Crystal record: CaMoSe4 (I41/a)

CaMoSe4 was modelled from CaMoO4 (I41/a) by replacing O by Se.

We optimised the atoms and lattice with plane-wave PBEsol in VASP, keeping the symmetry. We then ran MS2 (VASP) on the result. For comparison we relaxed it with the machine-learned potential PET-OMAD-S.

Computing times, on virtual CPUs of a shared Intel Xeon server
Method | k-points | One run
PBEsol (VASP) | 4×4×4 | 4.1 min on 1 CPU
MS2 (VASP) | 4×4×4 | 11 min on 1 CPU
PET-OMAD-S | n/a | under 1 s on 1 CPU
One run is the wall time to compute the 12-atom cell from scratch, at fixed geometry with those k-points, plus any analysis of its bands, orbitals and charges, which differs between methods.

Property | PBEsol | PET-OMAD-S | MS2
Band gap (eV) | 0.00 | n/a | 0.15
Formation energy (eV/atom) | −0.643 | n/a | n/a
Volume per atom (Å³) | 26.57 | 26.25 | n/a
Bulk modulus (GPa) | 37 | 38 | n/a
Shear modulus (GPa) | 8 | 11 | n/a
Debye temperature from elasticity (K) | 146 | 173 | n/a
Highest TO phonon at Γ (cm⁻¹) | 336 | 343 | n/a

It has no band gap in PBEsol.

At 0 K, PBEsol finds a vibration that is very soft or unstable.

The crystal is tetragonal (I41/a). Its primitive cell in POSCAR format:
CaMoSe4
1.0
0 -6.3682 0
-6.3682 0 0
3.1841 -3.1841 -7.8611
Se Ca Mo
8 2 2
Direct
0.6452 0.2146 0.1629
0.5354 0.5581 0.6629
0.8018 0.1048 0.6629
0.1919 0.9482 0.1629
0.5581 0.8018 0.3371
0.9482 0.6452 0.8371
0.1048 0.5354 0.3371
0.2146 0.1919 0.8371
0.5 0.5 0
0.25 0.25 0.5
0 0 0
0.75 0.75 0.5

Ca has 8 Se at 3.03 to 3.13 Å; Mo has 4 Se at 2.32 Å.